Relaxed structures: CoPtNi2Si5

Films of CoPtNi2Si5 with (11-20) faces were cut to different thicknesses. Each has the bulk's composition, and bare surfaces. Indices refer to the conventional cell of the ordered crystal (P3m1). The in-plane lattice was held at the bulk's, and all atoms relaxed.

The (11-20) surface of CoPtNi2Si5 (P3m1), 3.7 Å film, spin-polarized, relaxed in r2SCAN:
18
Lattice="9.9193 0 0 0 6.464 0 0 0 14.8648" pbc="T T F"
Co 5.82 5.943 6.005
Ni 3.478 1 6.385
Si 3.773 5.207 6.403
Si 1.232 0.968 6.526
Si 2.619 3.152 6.463
Ni 0.327 3.074 6.611
Si 9.13 4.994 6.835
Si 5.75 1.53 6.927
Pt 7.547 3.219 7.106
Pt 7.547 6.451 7.759
Si 5.75 4.762 7.937
Si 9.13 1.762 8.029
Si 1.232 4.2 8.338
Ni 0.327 6.306 8.254
Si 2.619 6.384 8.401
Si 3.773 1.975 8.461
Ni 3.478 4.232 8.48
Co 5.82 2.711 8.86

The (11-20) surface of CoPtNi2Si5 (P3m1), 3.7 Å film, spin-polarized, relaxed in PBEsol:
18
Lattice="9.9008 0 0 0 6.4597 0 0 0 14.8648" pbc="T T F"
Co 5.794 5.93 6.101
Ni 3.486 0.98 6.407
Si 3.773 5.199 6.37
Si 1.226 0.952 6.531
Si 2.62 3.123 6.46
Ni 0.326 3.078 6.594
Si 9.089 5.023 6.832
Si 5.747 1.527 6.889
Pt 7.542 3.255 7.056
Pt 7.542 0.025 7.809
Si 9.089 1.794 8.033
Si 5.747 4.757 7.976
Si 1.226 4.182 8.334
Ni 0.326 6.308 8.271
Si 2.62 6.353 8.405
Si 3.773 1.969 8.495
Ni 3.486 4.21 8.458
Co 5.794 2.7 8.764

The (11-20) surface of CoPtNi2Si5 (P3m1), 3.7 Å film, spin-polarized, relaxed in r2SCAN+rVV10:
18
Lattice="9.8815 0 0 0 6.4548 0 0 0 14.8648" pbc="T T F"
Co 5.828 5.896 6.022
Ni 3.462 0.988 6.376
Si 3.77 5.188 6.41
Si 1.208 0.966 6.512
Si 2.606 3.142 6.479
Ni 0.318 3.086 6.608
Si 9.088 5.021 6.814
Si 5.734 1.523 6.89
Pt 7.511 3.237 7.074
Pt 7.511 0.01 7.79
Si 5.734 4.751 7.974
Si 9.088 1.793 8.05
Ni 0.318 6.313 8.257
Si 1.208 4.194 8.352
Si 2.606 6.369 8.386
Si 3.77 1.96 8.455
Ni 3.462 4.215 8.488
Co 5.828 2.668 8.843

The (11-20) surface of CoPtNi2Si5 (P3m1), 5.6 Å film, relaxed in r2SCAN:
27
Lattice="9.9193 0 0 0 6.464 0 0 0 16.7296" pbc="T T F"
Si 2.57 3.242 6.366
Si 4.078 5.273 6.361
Co 6.347 5.529 6.388
Ni 3.21 0.945 6.451
Si 0.98 1.131 6.508
Si 5.91 1.213 6.631
Ni 0.264 3.339 6.632
Pt 7.626 3.025 6.845
Si 8.599 5.176 6.812
Pt 7.597 0.461 8.365
Si 3.654 1.972 8.365
Si 9.319 2.122 8.365
Co 5.677 2.515 8.365
Si 1.279 4.206 8.365
Ni 3.587 4.182 8.365
Si 5.844 4.75 8.365
Ni 0.288 6.282 8.365
Si 2.619 6.258 8.365
Pt 7.626 3.025 9.884
Si 8.599 5.176 9.917
Si 5.91 1.213 10.099
Ni 0.264 3.339 10.097
Si 0.98 1.131 10.222
Ni 3.21 0.945 10.279
Co 6.347 5.529 10.342
Si 2.57 3.242 10.363
Si 4.078 5.273 10.369

The (11-20) surface of CoPtNi2Si5 (P3m1), 5.6 Å film, relaxed in PBEsol:
27
Lattice="9.9008 0 0 0 6.4597 0 0 0 16.7296" pbc="T T F"
Si 2.521 3.374 6.272
Si 4.193 5.406 6.405
Co 6.443 5.385 6.41
Ni 3.377 1.102 6.512
Si 5.897 1.066 6.565
Si 1.098 1.159 6.56
Ni 0.205 3.31 6.621
Si 8.641 5.111 6.867
Pt 7.485 2.969 6.954
Pt 7.545 0.425 8.365
Si 9.283 2.083 8.365
Si 3.283 2.204 8.365
Co 5.417 2.261 8.365
Si 1.218 4.223 8.365
Ni 3.562 4.338 8.365
Si 5.902 4.5 8.365
Ni 0.269 6.299 8.365
Si 2.608 6.34 8.365
Pt 7.485 2.969 9.776
Si 8.641 5.111 9.863
Ni 0.205 3.31 10.108
Ni 3.377 1.102 10.218
Si 5.897 1.066 10.164
Si 1.098 1.159 10.169
Si 4.193 5.406 10.325
Co 6.443 5.385 10.32
Si 2.521 3.374 10.457

The (11-20) surface of CoPtNi2Si5 (P3m1), 5.6 Å film, relaxed in r2SCAN+rVV10:
27
Lattice="9.8815 0 0 0 6.4548 0 0 0 16.7296" pbc="T T F"
Si 2.558 3.241 6.361
Si 4.073 5.265 6.362
Co 6.338 5.516 6.389
Ni 3.207 0.946 6.452
Si 0.974 1.12 6.499
Si 5.886 1.209 6.616
Ni 0.257 3.331 6.626
Si 8.584 5.179 6.814
Pt 7.584 3.034 6.864
Pt 7.554 0.476 8.365
Si 3.609 1.977 8.365
Si 9.292 2.119 8.365
Co 5.636 2.488 8.365
Si 1.263 4.198 8.365
Ni 3.575 4.182 8.365
Si 5.842 4.721 8.365
Si 2.606 6.248 8.365
Ni 0.279 6.276 8.365
Pt 7.584 3.034 9.866
Si 8.584 5.179 9.916
Si 5.886 1.209 10.114
Ni 0.257 3.331 10.103
Si 0.974 1.12 10.23
Ni 3.207 0.946 10.278
Co 6.338 5.516 10.34
Si 2.558 3.241 10.369
Si 4.073 5.265 10.368

The (11-20) surface of CoPtNi2Si5 (P3m1), 7.5 Å film, relaxed in r2SCAN:
36
Lattice="9.9193 0 0 0 6.464 0 0 0 18.5944" pbc="T T F"
Co 5.844 5.72 6.257
Si 3.778 5.133 6.362
Si 0.922 0.828 6.483
Ni 3.496 0.954 6.54
Si 2.541 3.074 6.504
Si 9.378 5.258 6.535
Ni 0.241 3.047 6.568
Si 5.951 1.453 6.684
Pt 7.485 3.696 6.707
Pt 7.624 0.013 7.877
Si 8.878 2.092 8.214
Si 5.643 4.476 8.151
Si 1.016 4.195 8.311
Si 2.45 6.396 8.319
Si 4.203 2.165 8.389
Ni 3.292 4.256 8.455
Ni 0.156 6.306 8.546
Co 6.456 2.346 8.645
Co 6.456 5.578 9.95
Ni 0.156 3.074 10.048
Ni 3.292 1.024 10.139
Si 4.203 5.397 10.205
Si 1.016 0.963 10.283
Si 2.45 3.164 10.275
Si 5.643 1.244 10.443
Si 8.878 5.324 10.38
Pt 7.624 3.245 10.717
Pt 7.485 0.464 11.887
Si 5.951 4.685 11.91
Ni 0.241 6.279 12.027
Si 9.378 2.026 12.06
Si 0.922 4.06 12.112
Ni 3.496 4.186 12.055
Si 2.541 6.306 12.09
Si 3.778 1.901 12.232
Co 5.844 2.488 12.337

The (11-20) surface of CoPtNi2Si5 (P3m1), 7.5 Å film, relaxed in PBEsol:
36
Lattice="9.9008 0 0 0 6.4597 0 0 0 18.5944" pbc="T T F"
Si 3.764 5.119 6.348
Co 5.832 5.722 6.269
Si 0.935 0.834 6.477
Ni 3.513 0.942 6.533
Si 2.527 3.047 6.502
Si 9.339 5.263 6.537
Ni 0.225 3.042 6.593
Si 5.957 1.463 6.674
Pt 7.474 3.694 6.723
Pt 7.609 0.008 7.889
Si 5.638 4.472 8.149
Si 8.828 2.108 8.249
Si 1.016 4.204 8.315
Si 2.458 6.393 8.313
Si 4.197 2.151 8.387
Ni 3.292 4.245 8.452
Ni 0.159 6.317 8.542
Co 6.441 2.342 8.652
Co 6.441 5.572 9.943
Ni 3.292 1.015 10.143
Ni 0.159 3.087 10.052
Si 4.197 5.381 10.208
Si 1.016 0.974 10.28
Si 2.458 3.163 10.281
Si 8.828 5.338 10.346
Si 5.638 1.242 10.445
Pt 7.609 3.238 10.706
Pt 7.474 0.464 11.872
Si 5.957 4.692 11.92
Ni 0.225 6.272 12.002
Si 9.339 2.033 12.058
Si 0.935 4.064 12.118
Ni 3.513 4.172 12.062
Si 2.527 6.277 12.092
Si 3.764 1.889 12.246
Co 5.832 2.493 12.326

The (11-20) surface of CoPtNi2Si5 (P3m1), 7.5 Å film, relaxed in r2SCAN+rVV10:
36
Lattice="9.8815 0 0 0 6.4548 0 0 0 18.5944" pbc="T T F"
Co 5.828 5.715 6.259
Si 3.762 5.123 6.359
Si 0.922 0.83 6.48
Ni 3.487 0.95 6.538
Si 2.528 3.066 6.504
Si 9.338 5.256 6.529
Ni 0.232 3.045 6.568
Si 5.933 1.462 6.674
Pt 7.453 3.686 6.71
Pt 7.588 0.011 7.886
Si 8.852 2.088 8.226
Si 5.623 4.467 8.154
Si 1.004 4.19 8.314
Si 2.445 6.386 8.32
Si 4.187 2.156 8.389
Ni 3.28 4.247 8.454
Ni 0.153 6.303 8.541
Co 6.437 2.338 8.647
Co 6.437 5.565 9.948
Ni 3.28 1.019 10.141
Ni 0.153 3.076 10.054
Si 4.187 5.384 10.205
Si 1.004 0.963 10.281
Si 2.445 3.159 10.274
Si 5.623 1.24 10.441
Si 8.852 5.315 10.368
Pt 7.588 3.238 10.708
Pt 7.453 0.459 11.885
Si 5.933 4.689 11.92
Ni 0.232 6.272 12.026
Si 9.338 2.029 12.065
Si 0.922 4.058 12.114
Ni 3.487 4.177 12.056
Si 2.528 6.293 12.09
Si 3.762 1.896 12.235
Co 5.828 2.487 12.336
